Monoclinic Mg3ZnSe2Te2 from first principles

This crystal was modelled from Zn2SeTe (I-42d) by replacing 75% of the Zn by Mg in an ordered pattern.

Structure relaxed by r2SCAN in our DFT code. Also run on that structure: the hybrid HSE06 (VASP) and LDA+U (VASP; U = 7.5 eV on Zn d). Relaxed separately: PBEsol (our DFT code).

Computing times, on virtual CPUs of a shared AMD EPYC server
Method | k-points | One run
r2SCAN (our DFT code) | 6×6×6 | 3.6 min on 2 CPUs
PBEsol (our DFT code) | 6×6×6 | 2.4 min on 1 CPU
LDA+U (VASP) | 6×6×6 | not given
HSE06 (VASP) | 3×3×3 | not given
One run is the wall time to compute the 8-atom cell from scratch, at fixed geometry with those k-points, plus any analysis of its bands, orbitals and charges, which differs between methods.

Spin-orbit coupling is left out of the properties listed below, though the crystal holds Te.

The crystal is monoclinic (C2). Its primitive cell in extended XYZ format, in Å:
8
Lattice="-3.0917 3.0689 6.1197 3.038 -3.0689 6.0929 3.0917 3.0689 -6.1197" pbc="T T T"
Mg 1.512 1.361 4.573
Mg 4.418 1.532 1.507
Mg -1.393 1.532 7.639
Zn 1.539 1.664 -1.533
Se 3.106 -0.039 3.085
Se 3.011 3.029 -0.059
Te -0.061 3.133 3.088
Te 0.048 0.064 -0.035

Mg has 2 Se at 2.58 to 2.59 and 2 Te at 2.78 to 2.80 Å; Zn has 2 Se at 2.49 and 2 Te at 2.65 Å.

Band gap (eV): r2SCAN gives 2.64, HSE06 gives 2.92, PBEsol gives 1.95, LDA+U gives 1.90
Formation energy (eV/atom): r2SCAN gives −1.102, PBEsol gives −0.879
Volume per atom (Å³): r2SCAN gives 28.72, PBEsol gives 28.37
Mean static permittivity: r2SCAN gives 7.8, PBEsol gives 8.5
Harmonic-mean electron mass (m_e): r2SCAN gives 0.187, LDA+U gives 0.150
Harmonic-mean hole mass (m_e): r2SCAN gives 0.54, LDA+U gives 0.44

In r2SCAN the gap is direct; the valence edge is mainly Te p and Se p.

At 0 K, r2SCAN finds no imaginary vibration at the zone centre. Its r2SCAN energy of mixing from Zn2SeTe and Mg2SeTe in the I-42d structure is +10 meV/atom.